Monoclinic PtCoB2 from first principles

PtCoB2 was derived from FeCoB2 (P21/m; itself made from FeB by substitution) by replacing Fe by Pt.

Method
Structure relaxed by PBEsol in the program GPAW.

Computing times, on virtual CPUs of a shared server
Method | k-points | One run
PBEsol (GPAW) | 10×13×7 | 2 min on 8 CPUs
SCAN (VASP) | 10×13×7 | not given
One run is the wall time to compute the 8-atom cell from scratch, at fixed geometry with those k-points, plus any analysis of its bands, orbitals and charges, which differs between methods.

The density of states is a broadened average over interpolated bands, and can be 20% or more from the value at the Fermi level itself. The properties listed below are for a state with no moment on Co.

Structure
The crystal is monoclinic (P21/m). Its primitive cell in POSCAR format:
PtCoB2
1.0
4.0727 0 -0.2484
0 3.1801 0
-0.3343 0 5.7078
B Pt Co
4 2 2
Direct
0.8553 0.75 0.0295
0.1447 0.25 0.9705
0.4276 0.25 0.4645
0.5724 0.75 0.5355
0.913 0.25 0.3018
0.087 0.75 0.6982
0.3825 0.75 0.1619
0.6175 0.25 0.8381

Properties
Property | PBEsol
Formation energy (eV/atom) | −0.139
Volume per atom (Å³) | 9.21
Density of states at E_F (states/eV per atom) | 0.51

It has no band gap in PBEsol, and the states at the Fermi level are mainly Co d. The machine-learned potential SevenNet-l3i5 has no result, as it relaxes the crystal to another structure.